Relaxed structures: Sc2Ga3AlN6

In Sc2Ga3AlN6, every Sc atom was replaced by Y or In. Each began in the structure of Sc2Ga3AlN6, and the atoms and the lattice relaxed within its symmetry.

In2Ga3AlN6 (P3m1), relaxed in PBEsol (VASP):
{"group": "P3m1", "cell": {"a": 3.066, "c": 15.134}, "sites": [["Al", "1a", 0, 0, 0.3292], ["Ga", "1a", 0, 0, 0.8292], ["Ga", "1c", "2/3", "1/3", 0.1732], ["Ga", "1c", "2/3", "1/3", 0.6694], ["In", "1b", "1/3", "2/3", 0.0012], ["In", "1b", "1/3", "2/3", 0.4974], ["N", "1a", 0, 0, 0.0959], ["N", "1a", 0, 0, 0.592], ["N", "1b", "1/3", "2/3", 0.2545], ["N", "1b", "1/3", "2/3", 0.7494], ["N", "1c", "2/3", "1/3", 0.4019], ["N", "1c", "2/3", "1/3", 0.9067]]}

Y2Ga3AlN6 (P3m1), held on the lattice of Sc2Ga3AlN6, relaxed in PBEsol (VASP):
{"group": "P3m1", "cell": {"a": 3.045, "c": 14.699}, "sites": [["Al", "1a", 0, 0, 0.3277], ["Ga", "1a", 0, 0, 0.8287], ["Ga", "1c", "2/3", "1/3", 0.173], ["Ga", "1c", "2/3", "1/3", 0.6699], ["N", "1a", 0, 0, 0.0974], ["N", "1a", 0, 0, 0.5944], ["N", "1b", "1/3", "2/3", 0.2542], ["N", "1b", "1/3", "2/3", 0.7499], ["N", "1c", "2/3", "1/3", 0.4006], ["N", "1c", "2/3", "1/3", 0.9053], ["Y", "1b", "1/3", "2/3", 0.0009], ["Y", "1b", "1/3", "2/3", 0.4979]]}
